TaTi2Fe (Ama2)

TaTi2Fe was modelled from V3Fe (Pm-3n) by replacing V by Ta, then replacing 66.7% of the Ta by Ti in an ordered pattern.

Structure relaxed by r2SCAN in our DFT code. Relaxed separately: the hybrid HSE06 (our DFT code), PBEsol (our DFT code) and the machine-learned potential MACE-MPA-0.

Computing times, on virtual CPUs of a shared AMD EPYC server
Method | k-points | One run
r2SCAN (our DFT code) | 8×8×8 | 2.2 min on 1 CPU
r2SCAN (GPAW) | 8×8×8 | not given
PBEsol (our DFT code) | 8×8×8 | 86 s on 1 CPU
r2SCAN-L (VASP) | 8×8×8 | not given
r2SCAN+rVV10 (our DFT code) | 8×8×8 | 1.8 min on 1 CPU
HSE06 (our DFT code) | 7×7×7 | 2.1 min on 6 CPUs
HISS (our DFT code) | 7×7×7 | 2.2 min on 6 CPUs
MACE-MPA-0 | n/a | under 1 s on 1 CPU
One run is the wall time to compute the 8-atom cell from scratch, at fixed geometry with those k-points, plus any analysis of its bands, orbitals and charges, which differs between methods.

The properties listed below are for a state with no moment on Fe. HSE06 tends to make a metal's bands too wide and its moments too large, so a GGA is often nearer to measurement. The density of states is a broadened average over interpolated bands, and can be 20% or more from the value at the Fermi level itself.

data_TaTi2Fe
_symmetry_space_group_name_H-M 'Ama2'
_symmetry_Int_Tables_number 40
_cell_length_a 5.034
_cell_length_b 6.667
_cell_length_c 7.253
_cell_angle_alpha 90
_cell_angle_beta 90
_cell_angle_gamma 90
loop_
_atom_site_label
_atom_site_fract_x
_atom_site_fract_y
_atom_site_fract_z
Ti1 0 0 0.5024
Ti2 0.25 0.1064 0.1353
Ta1 0.25 0.3841 0.363
Fe1 0.25 0.2437 0.7493

Formation energy (eV/atom): r2SCAN gives 0.087, HSE06 gives 0.327, PBEsol gives −0.087, MACE-MPA-0 gives −0.069
Volume per atom (Å³): r2SCAN gives 15.21, HSE06 gives 15.23, PBEsol gives 14.84, MACE-MPA-0 gives 15.32
Bulk modulus (GPa): MACE-MPA-0 gives 130
Density of states within 0.4 eV of E_F (states/eV per atom): r2SCAN gives 1.01, HSE06 gives 0.58, PBEsol gives 1.16

It has no band gap in r2SCAN, and the states at the Fermi level are mainly Ti d and Fe d. It has none in HSE06 or HISS either.

At 0 K, MACE-MPA-0 finds no imaginary vibration in a supercell of 64 atoms. In r2SCAN it is unstable against its elements.